Monoclinic Gd3Fe2Pt5Sb4 from first principles

The starting structure is that of Sm3Pt7Sb4 (C2/m), with Sm replaced by Gd, and the Pt on one of its sites replaced by Fe.

Method
VASP relaxed the atoms and the lattice in PBE+U, with PBE PAW potentials (Fe_pv, Sb, Gd, Pt), a 520 eV cutoff, Gaussian smearing of 0.1 eV, U = 6 eV on Gd f and 6×6×6 k-points along the computed cell's own vectors. The spins are collinear and spin–orbit coupling is left out, so no moment has an orbital part. An atom's moment is the part within a sphere round it, so the atoms' moments needn't add up to the cell's. In a test, such moments on V to Ni lay typically 0.2 to 0.4 μB from measured ordered moments. In a test, a search of spin orders like the one below ended with antiparallel spins for three in four known antiferromagnets, and with parallel ones for seven in eight ferromagnets.

Computing times, on virtual CPUs of a shared Intel Xeon server
Method | k-points | Work | Runs | Total CPU time
PBE+U (VASP) | 6×6×6 | 1 cell of 14 atoms, relaxed | 6 | 68 h
A total includes any relaxation, mostly from another method's geometry, and further runs for band edges, spin states, other properties or references, whose cells and meshes can differ.

The PBE+U formation energy is against the pure elements, each relaxed by the same method, and has no fitted corrections. In a test on known compounds, such values lay typically 0.05 eV per atom from measured enthalpies, and over 0.18 in one case of ten. It doesn't show whether the crystal is stable against other compounds.

Structure
The crystal is monoclinic (C2/m). Its 14-atom cell in JSON:
{"lattice_angstrom": [[0.0, -4.2367, 0.0], [-8.3044, 2.1184, 0.2025], [-1.4909, 2.1184, -8.0425]], "species": ["Fe", "Fe", "Sb", "Sb", "Sb", "Sb", "Gd", "Gd", "Gd", "Pt", "Pt", "Pt", "Pt", "Pt"], "fractional": [[0.3766, 0.5995, 0.1536], [0.6234, 0.4005, 0.8464], [0.3662, 0.1384, 0.594], [0.8277, 0.6883, 0.9672], [0.1723, 0.3117, 0.0328], [0.6338, 0.8616, 0.406], [0.5, 0.0, 0.0], [0.1764, 0.6715, 0.6814], [0.8236, 0.3285, 0.3186], [0.1626, 0.0546, 0.2707], [0.5, 0.5, 0.5], [0.8374, 0.9454, 0.7293], [0.9976, 0.6849, 0.3102], [0.0024, 0.3151, 0.6898]]}

Spin moments in μB, in the same order of atoms:
PBE+U: 2.57 2.57 −0.01 −0.02 −0.02 −0.01 6.91 6.88 6.88 −0.01 0.07 −0.01 0.11 0.11

Results
Net spin moment of the 14-atom cell: PBE+U gives 26.94 μB
Formation energy: PBE+U gives −0.688 eV/atom
Volume: PBE+U gives 20.30 Å³ per atom

In PBE+U the state given has parallel spins, and no gap or one of under 0.1 eV. Its spins started with sizes of 3 μB on Fe and 7 μB on Gd. The crystal was first relaxed from a start with the spin of Gd opposed to those of the 3d metals, and two other patterns of signs were then tried at that geometry. The first state is the one given. The nearest other had antiparallel spins that cancel, and lay 10 meV per atom of Fe or Gd above it. An order that wasn't tried may lie lower. The relaxation kept the symmetry of the atoms and their starting spins. Any distortions of under 0.02 Å were then averaged out.